Relaxed structures: TaSiC2

The amount of N in TaSiC2 was varied, by putting it in place of one C atom (next to 4 Si) in cells of 48 and 16 atoms. In each cell the atoms and the lattice relaxed.

TaSiC2 (P63mc), relaxed in PBE (VASP):
{"group": "P6_3mc", "cell": {"a": 3.239, "c": 21.864}, "sites": [["C", "2a", 0, 0, 0.1049], ["C", "2b", "1/3", "2/3", 0.3315], ["C", "2b", "1/3", "2/3", 0.7185], ["C", "2b", "1/3", "2/3", 0.9678], ["Si", "2b", "1/3", "2/3", 0.2452], ["Si", "2b", "1/3", "2/3", 0.6296], ["Ta", "2a", 0, 0, 0.0057], ["Ta", "2b", "1/3", "2/3", 0.8728]]}

TaSiC2 (P63mc), relaxed in MS2 (VASP):
{"group": "P6_3mc", "cell": {"a": 3.214, "c": 21.75}, "sites": [["C", "2a", 0, 0, 0.1052], ["C", "2b", "1/3", "2/3", 0.3313], ["C", "2b", "1/3", "2/3", 0.7184], ["C", "2b", "1/3", "2/3", 0.9676], ["Si", "2b", "1/3", "2/3", 0.2451], ["Si", "2b", "1/3", "2/3", 0.6297], ["Ta", "2a", 0, 0, 0.0058], ["Ta", "2b", "1/3", "2/3", 0.8729]]}

N substituting for C (next to 4 Si) in TaSiC2 (P63mc), 4.17% N, relaxed in PBE (VASP):
{"group": "P31m", "cell": {"a": 5.585, "c": 21.962}, "sites": [["C", "1a", 0, 0, 0.4686], ["C", "1a", 0, 0, 0.8313], ["C", "2b", "1/3", "2/3", 0.2178], ["C", "2b", "1/3", "2/3", 0.4673], ["C", "2b", "1/3", "2/3", 0.8312], ["C", "3c", 0, 0.3327, 0.1063], ["C", "3c", 0, 0.3335, 0.6051], ["C", "3c", 0, 0.6649, 0.967], ["C", "3c", 0, 0.6667, 0.7186], ["C", "3c", 0, 0.6697, 0.3304], ["N", "1a", 0, 0, 0.218], ["Si", "1a", 0, 0, 0.1262], ["Si", "1a", 0, 0, 0.7452], ["Si", "2b", "1/3", "2/3", 0.1291], ["Si", "2b", "1/3", "2/3", 0.7451], ["Si", "3c", 0, 0.6651, 0.2461], ["Si", "3c", 0, 0.6667, 0.63], ["Ta", "1a", 0, 0, 0.3742], ["Ta", "2b", "1/3", "2/3", 0.373], ["Ta", "3c", 0, 0.331, 0.006], ["Ta", "3c", 0, 0.3342, 0.5063], ["Ta", "3c", 0, 0.6664, 0.8728]]}

N substituting for C (next to 4 Si) in TaSiC2 (P63mc), 12.5% N, relaxed in PBE (VASP):
16
Lattice="3.2166 0 0 -1.6083 2.7856 0 0 0 21.9733" pbc="T T T"
Ta 0 0 0.152
C 0 0 2.396
Si 1.608 0.929 2.761
N 1.608 0.929 4.751
Si 0 1.857 5.414
C 0 1.857 7.208
Ta 1.608 0.929 8.225
C 1.608 0.929 10.29
Ta 0 0 11.128
C 0 0 13.3
Si 0 1.857 13.848
C 0 1.857 15.792
Si 1.608 0.929 16.377
C 1.608 0.929 18.268
Ta 0 1.857 19.185
C 0 1.857 21.243

N substituting for C (next to 4 Si) in TaSiC2 (P63mc), 12.5% N, relaxed in MS2 (VASP):
16
Lattice="3.1849 0 0 -1.5924 2.7582 0 0 0 21.8832" pbc="T T T"
Ta 0 0 0.161
C 0 0 2.405
Si 1.592 0.919 2.752
N 1.592 0.919 4.723
Si 0 1.839 5.388
C 0 1.839 7.161
Ta 1.592 0.919 8.194
C 1.592 0.919 10.244
Ta 0 0 11.086
C 0 0 13.253
Si 0 1.839 13.796
C 0 1.839 15.725
Si 1.592 0.919 16.308
C 1.592 0.919 18.185
Ta 0 1.839 19.109
C 0 1.839 21.148
